Relaxed structures: MgCl2

One point defect at a time was put into strained MgCl2: Cl vacancy; Mg vacancy; Mg interstitial. The perfect cell has 24 atoms. Its lattice was held, and the atoms relaxed.

A neutral Cl vacancy in MgCl2 (P42/mnm), under -1% of biaxial strain in the (001) plane, 24-atom cell, spin-polarized, relaxed in PBE (VASP):
{"group": "Imm2", "cell": {"a": 8.42, "b": 15.042, "c": 8.42}, "sites": [["Cl", "2a", 0, 0, 0.6982], ["Cl", "2b", 0, 0.5, 0.3043], ["Cl", "2b", 0, 0.5, 0.6959], ["Cl", "4d", 0, 0.2462, 0.6952], ["Cl", "4d", 0, 0.252, 0.303], ["Cl", "8e", 0.1951, 0.1237, 0.0128], ["Cl", "8e", 0.1968, 0.3759, 0.9936], ["Mg", "2a", 0, 0, 0.9944], ["Mg", "2b", 0, 0.5, 0], ["Mg", "4d", 0, 0.1199, 0.4903], ["Mg", "4d", 0, 0.2502, 0.9978], ["Mg", "4d", 0, 0.3743, 0.5028]]}

A neutral Mg vacancy in MgCl2 (P42/mnm), under -1% of biaxial strain in the (001) plane, 24-atom cell, spin-polarized, relaxed in PBE (VASP):
{"group": "Immm", "cell": {"a": 8.42, "b": 8.42, "c": 15.042}, "sites": [["Cl", "4e", 0.1967, 0, 0], ["Cl", "4f", 0.1942, 0, 0.5], ["Cl", "8l", 0, 0.2948, 0.1284], ["Cl", "8l", 0, 0.3048, 0.3745], ["Cl", "8m", 0.1984, 0, 0.2531], ["Mg", "2b", 0, 0.5, 0.5], ["Mg", "4i", 0, 0, 0.1268], ["Mg", "4i", 0, 0, 0.378], ["Mg", "4j", 0, 0.5, 0.2454]]}

A neutral Mg interstitial in MgCl2 (P42/mnm), under -1% of biaxial strain in the (001) plane, 24-atom cell, relaxed in PBE (VASP):
25
Lattice="-5.9537 5.9537 0 -5.9537 -5.9537 0 -5.9537 0 7.5208" pbc="T T T"
Cl -3.956 1.443 0.044
Cl -7.954 -1.704 0.181
Cl -6.879 1.625 1.342
Mg -8.989 2.898 1.556
Cl -4.913 -1.492 1.801
Cl -7.061 -5.141 1.87
Cl -10.777 -1.525 1.906
Mg -8.798 -3.203 2.125
Cl -10.146 -4.671 3.716
Mg -6.428 -2.313 3.716
Cl -7.81 -0.313 3.716
Mg -11.765 -0.21 3.716
Mg -6.518 1.625 3.716
Cl -10.276 1.812 3.716
Cl -7.782 3.819 3.716
Mg -8.798 -3.203 5.307
Cl -10.777 -1.525 5.527
Cl -13.015 0.813 5.562
Cl -10.867 4.461 5.631
Mg -8.989 2.898 5.876
Cl -6.879 1.625 6.09
Cl -7.954 -1.704 7.251
Mg -11.863 -0.231 7.446
Cl -15.864 1.443 7.389
Mg -11.863 5.722 7.507
